Relaxed structures: TiSiC2

Films of TiSiC2 were cut with (010) or (110) faces. Each has the bulk's composition, and bare surfaces. Indices refer to the conventional cell of the ordered crystal (Pmc21). The in-plane lattice was held at the bulk's, and all atoms relaxed.

TiSiC2 (Pmc21), relaxed in HSE06:
{"group": "Pmc2_1", "cell": {"a": 3.231, "b": 5.876, "c": 4.764}, "sites": [["C", "2a", 0, 0.3213, 0.9064], ["C", "2b", 0.5, 0.1403, 0.3852], ["Si", "2b", 0.5, 0.1633, 0.9934], ["Ti", "2a", 0, 0.3286, 0.465]]}

The (010) surface of TiSiC2 (Pmc21), 11.9 Å film, relaxed in HSE06:
16
Lattice="4.776 0 0 0 3.2287 0 0 0 22.8835" pbc="T T F"
C 1.866 0 6.618
Ti 4.666 0 6.629
Si 2.315 1.614 7.493
C 4.232 1.614 7.688
C 1.85 1.614 9.322
Si 4.763 1.614 9.484
Ti 2.238 0 10.426
C 4.339 0 10.393
C 1.951 0 12.49
Ti 4.626 0 12.458
Si 2.375 1.614 13.399
C 4.238 1.614 13.562
C 1.844 1.614 15.196
Si 4.703 1.614 15.39
Ti 2.278 0 16.254
C 4.254 0 16.265

The (010) surface of TiSiC2 (Pmc21), 11.9 Å film, relaxed in PBEsol:
16
Lattice="4.5425 0 0 0 3.2574 0 0 0 22.8835" pbc="T T F"
C 1.886 0 6.462
Ti 4.318 0 6.578
Si 2.146 1.629 7.376
C 4.092 1.629 7.662
C 1.826 1.629 9.251
Si 4.473 1.629 9.483
Ti 2.048 0 10.39
C 4.194 0 10.401
C 1.923 0 12.483
Ti 4.319 0 12.493
Si 2.201 1.629 13.401
C 4.097 1.629 13.633
C 1.82 1.629 15.221
Si 4.418 1.629 15.508
Ti 2.047 0 16.305
C 4.158 0 16.422

The (010) surface of TiSiC2 (Pmc21), 11.9 Å film, relaxed in r2SCAN:
16
Lattice="4.8198 0 0 0 3.2335 0 0 0 22.8835" pbc="T T F"
C 1.884 0 6.631
Ti 4.705 0 6.622
Si 2.345 1.617 7.492
C 4.261 1.617 7.691
C 1.855 1.617 9.318
Si 4.815 1.617 9.486
Ti 2.268 0 10.426
C 4.377 0 10.387
C 1.967 0 12.496
Ti 4.677 0 12.457
Si 2.405 1.617 13.398
C 4.265 1.617 13.565
C 1.851 1.617 15.193
Si 4.755 1.617 15.391
Ti 2.295 0 16.261
C 4.293 0 16.253

The (110) surface of TiSiC2 (Pmc21), 11.4 Å film, relaxed in HSE06:
32
Lattice="4.776 0 0 0 6.6988 0 0 0 22.5855" pbc="T T F"
Ti 2.311 4.925 6.519
C 4.208 1.477 6.641
C 4.21 4.996 6.589
Si 2.508 1.564 7.021
C 1.794 6.645 7.4
Si 4.702 6.579 7.442
Ti 4.608 3.215 7.466
C 1.953 3.223 7.591
C 4.315 6.559 9.349
Ti 2.211 6.491 9.393
C 4.23 3.032 9.482
Si 2.37 3.161 9.468
C 1.839 1.556 10.244
Si 4.74 1.448 10.3
C 1.941 4.738 10.424
Ti 4.595 4.767 10.362
Ti 2.207 1.371 12.224
C 4.329 1.4 12.162
C 4.227 4.582 12.342
Si 2.352 4.69 12.286
Si 4.758 2.977 13.118
C 1.842 3.106 13.103
C 1.927 6.278 13.237
Ti 4.599 6.346 13.193
C 4.341 2.915 14.995
Ti 2.22 2.924 15.119
Si 2.314 6.258 15.143
C 4.182 6.192 15.186
Si 0.12 4.575 15.564
C 1.82 4.661 15.945
C 1.822 1.142 15.996
Ti 4.699 1.214 16.066

The (110) surface of TiSiC2 (Pmc21), 11.4 Å film, relaxed in PBEsol:
32
Lattice="4.5425 0 0 0 6.8019 0 0 0 22.5855" pbc="T T F"
C 4.112 5.08 6.425
Ti 2.107 5.065 6.458
C 4.061 1.544 6.596
Si 2.315 1.682 6.947
C 1.768 6.792 7.336
Ti 4.341 3.326 7.426
Si 4.414 6.674 7.36
C 1.927 3.374 7.59
Ti 2.008 6.622 9.349
C 4.164 6.651 9.283
C 4.093 3.106 9.48
Si 2.198 3.273 9.474
C 1.819 1.604 10.198
Si 4.449 1.454 10.258
Ti 4.289 4.861 10.374
C 1.902 4.862 10.454
C 4.173 1.37 12.132
Ti 2.018 1.372 12.212
Si 2.178 4.778 12.328
C 4.09 4.629 12.387
Si 4.469 2.959 13.111
C 1.822 3.127 13.106
Ti 4.279 6.412 13.236
C 1.893 6.384 13.302
C 4.198 2.858 14.995
Ti 2.069 2.907 15.16
C 4.04 6.242 15.249
Si 2.142 6.361 15.225
Si 0.044 4.551 15.639
C 1.79 4.689 15.99
Ti 4.378 1.167 16.127
C 1.841 1.153 16.161

The (110) surface of TiSiC2 (Pmc21), 11.4 Å film, relaxed in r2SCAN:
32
Lattice="4.8198 0 0 0 6.702 0 0 0 22.5855" pbc="T T F"
Ti 2.328 4.921 6.512
C 4.236 1.465 6.63
C 4.247 4.994 6.595
Si 2.53 1.56 7.004
C 1.8 6.648 7.389
Si 4.75 6.576 7.438
Ti 4.659 3.211 7.463
C 1.967 3.214 7.59
C 4.354 6.568 9.346
Ti 2.241 6.493 9.388
C 4.259 3.026 9.481
Si 2.401 3.158 9.465
C 1.846 1.559 10.246
Si 4.794 1.448 10.303
C 1.958 4.733 10.422
Ti 4.648 4.77 10.357
Ti 2.238 1.371 12.228
C 4.368 1.408 12.164
C 4.256 4.582 12.339
Si 2.384 4.694 12.282
Si 4.811 2.983 13.121
C 1.849 3.115 13.105
C 1.944 6.275 13.24
Ti 4.651 6.35 13.197
C 4.376 2.927 14.995
Ti 2.249 2.93 15.123
Si 2.34 6.267 15.148
C 4.21 6.195 15.196
Si 0.12 4.581 15.582
C 1.837 1.147 15.991
C 1.827 4.676 15.955
Ti 4.737 1.221 16.074
